Relaxed structures: MgZn5O6

In MgZn5O6, one Zn atom in 20 (site 1 of 3) was replaced by Li or Al. All runs used one cell of 48 atoms, in which the atoms and the lattice relaxed.

MgZn5O6 (R3), relaxed in LDA (VASP):
{"group": "R3", "cell": {"a": 5.547, "c": 15.454}, "sites": [["Mg", "3a", 0, 0, 0.4994], ["O", "3a", 0, 0, 0.2942], ["O", "3a", 0, 0, 0.6257], ["O", "3a", 0, 0, 0.9597], ["O", "9b", 0.0001, 0.3331, 0.1269], ["Zn", "3a", 0, 0, 0.167], ["Zn", "3a", 0, 0, 0.8328], ["Zn", "9b", 0.0008, 0.3357, 0.3337]]}

Li substituting for Zn (site 1 of 3) in MgZn5O6 (R3), 1 in 20, relaxed in LDA (VASP):
{"group": "R3", "cell": {"a": 11.064, "c": 15.424}, "sites": [["Li", "3a", 0, 0, 0.8332], ["Mg", "3a", 0, 0, 0.4993], ["Mg", "9b", 0.0032, 0.5015, 0.499], ["O", "3a", 0, 0, 0.2935], ["O", "3a", 0, 0, 0.6251], ["O", "3a", 0, 0, 0.9599], ["O", "9b", 0.0013, 0.8341, 0.4596], ["O", "9b", 0.0017, 0.3343, 0.1269], ["O", "9b", 0.0019, 0.5011, 0.2947], ["O", "9b", 0.1667, 0.3336, 0.9594], ["O", "9b", 0.167, 0.8327, 0.2925], ["O", "9b", 0.167, 0.6678, 0.793], ["O", "9b", 0.1671, 0.1659, 0.7944], ["Zn", "3a", 0, 0, 0.1655], ["Zn", "9b", 0.0003, 0.8359, 0.9986], ["Zn", "9b", 0.0003, 0.8321, 0.3334], ["Zn", "9b", 0.0009, 0.3342, 0.0005], ["Zn", "9b", 0.1646, 0.1632, 0.6708], ["Zn", "9b", 0.1652, 0.8317, 0.1655], ["Zn", "9b", 0.1674, 0.831, 0.5004]]}

Al substituting for Zn (site 1 of 3) in MgZn5O6 (R3), 1 in 20, relaxed in LDA (VASP):
{"group": "R3", "cell": {"a": 11.095, "c": 15.461}, "sites": [["Al", "3a", 0, 0, 0.8327], ["Mg", "3a", 0, 0, 0.4986], ["Mg", "9b", 0.1666, 0.8328, 0.8318], ["O", "3a", 0, 0, 0.2951], ["O", "3a", 0, 0, 0.6256], ["O", "3a", 0, 0, 0.9486], ["O", "9b", 0.0001, 0.8338, 0.1256], ["O", "9b", 0.0004, 0.5002, 0.6243], ["O", "9b", 0.001, 0.3342, 0.4603], ["O", "9b", 0.0012, 0.8476, 0.7969], ["O", "9b", 0.0014, 0.8321, 0.461], ["O", "9b", 0.1662, 0.8323, 0.2941], ["O", "9b", 0.1668, 0.8326, 0.6286], ["Zn", "3a", 0, 0, 0.1683], ["Zn", "9b", 0.0004, 0.4996, 0.8336], ["Zn", "9b", 0.0022, 0.335, 0.0004], ["Zn", "9b", 0.0026, 0.835, 0], ["Zn", "9b", 0.166, 0.3337, 0.5013], ["Zn", "9b", 0.166, 0.6679, 0.0007], ["Zn", "9b", 0.166, 0.1657, 0.666]]}
